K3Cr2Co2O8 (Pmmn)

The starting structure is that of Na3Co4O8 (Pmmn), with the Co on one of its sites replaced by Cr, and Na replaced by K.

VASP relaxed the atoms and the lattice in PBE+U, with PBE PAW potentials (O, K_sv, Cr_pv, Co), a 520 eV cutoff, Gaussian smearing of 0.05 eV, U = 3.7 eV on Cr d, U = 3.32 eV on Co d and 8×2×2 k-points along the computed cell's own vectors. r2SCAN was run once at that geometry, with no U, from the same starting spins. Its potential for Cr has the 3p shell in the core. The spins are collinear and spin–orbit coupling is left out, so no moment has an orbital part. An atom's moment is the part within a sphere round it, so the atoms' moments needn't add up to the cell's. In a test, such moments on V to Ni lay typically 0.2 to 0.4 μB from measured ordered moments. In a test, a search of spin orders like the one below ended with antiparallel spins for three in four known antiferromagnets, and with parallel ones for seven in eight ferromagnets.

Computing times, on virtual CPUs of a shared Intel Xeon server
Method | k-points | Work | Runs | Total CPU time
PBE+U (VASP) | 8×2×2 | 1 cell of 30 atoms, relaxed | 18 | 49 h
r2SCAN (VASP) | 8×2×2 | 1 cell of 30 atoms, fixed geometry | 1 | 3.1 h
A total includes any relaxation, mostly from another method's geometry, and further runs for band edges, spin states, other properties or references, whose cells and meshes can differ.

In a metal, r2SCAN tends to overstate moments. The PBE+U formation energy is against the pure elements, each relaxed by the same method but with no U on Cr or Co. It includes the fitted corrections of Wang et al. (2021) that the Materials Project uses: −0.687 eV for each O, −1.999 eV for each Cr and −1.638 eV for each Co. In a test on known compounds, such values lay typically 0.05 eV per atom from measured enthalpies, and over 0.18 in one case of ten. It doesn't show whether the crystal is stable against other compounds.

The crystal is orthorhombic (Pmmn). Its 30-atom cell in POSCAR format:
K3Cr2Co2O8
1.0
2.998 0 0
0 12.2831 0
0 0 10.1662
O K Cr Co
16 6 4 4
Direct
0 0.8239 0.3014
0 0.839 0.7849
0 0.1761 0.3014
0 0.6717 0.4637
0 0.161 0.7849
0 0.6683 0.9531
0 0.3283 0.4637
0 0.3317 0.9531
0.5 0.8283 0.5363
0.5 0.8317 0.0469
0.5 0.661 0.2151
0.5 0.6761 0.6986
0.5 0.1683 0.0469
0.5 0.339 0.2151
0.5 0.1717 0.5363
0.5 0.3239 0.6986
0 0.5 0.6584
0 0.5 0.3173
0 0 0.9883
0.5 0 0.3416
0.5 0.5 0.0117
0.5 0 0.6827
0 0.7465 0.1299
0 0.2535 0.1299
0.5 0.2465 0.8701
0.5 0.7535 0.8701
0 0.7547 0.6203
0 0.2453 0.6203
0.5 0.7453 0.3797
0.5 0.2547 0.3797

Spin moments in μB, in the same order of atoms:
PBE+U: −0.05 −0.06 0.05 −0.03 0.06 −0.06 0.03 0.06 −0.03 −0.06 −0.06 −0.05 0.06 0.06 0.03 0.05 0.00 0.00 0.00 0.00 0.00 0.00 2.85 −2.85 −2.85 2.85 −0.20 0.19 −0.20 0.19
r2SCAN: −0.02 −0.02 0.04 0.02 0.03 −0.03 0.03 0.03 0.02 −0.03 −0.02 −0.02 0.03 0.03 0.03 0.04 0.00 0.00 0.00 0.00 0.00 0.00 2.72 −2.73 −2.73 2.72 0.21 0.17 0.21 0.17

Property | Method and value
Net spin moment of the 30-atom cell | PBE+U gives 0.00 μB, r2SCAN gives 0.92 μB
Formation energy | PBE+U gives −1.817 eV/atom
Volume | PBE+U gives 12.48 Å³ per atom

In PBE+U the state given has antiparallel spins that cancel, and no gap or one of under 0.1 eV. Its spins started with sizes of 4 μB on Cr. The crystal was first relaxed from a start with parallel spins, and two other patterns of signs were then tried at that geometry. The lower lay 19 meV per atom of Cr below the first state, so it was relaxed in its turn and is the one given. The first had parallel spins, with a net moment of 11.60 μB for this cell. An order that wasn't tried may lie lower. The same was done from high starting moments on Co, which ended 55 meV per atom higher, with up to 3.0 μB on Co. The relaxation kept the symmetry of the atoms and their starting spins. Any distortions of under 0.02 Å were then averaged out. r2SCAN reached another spin state than PBE+U did.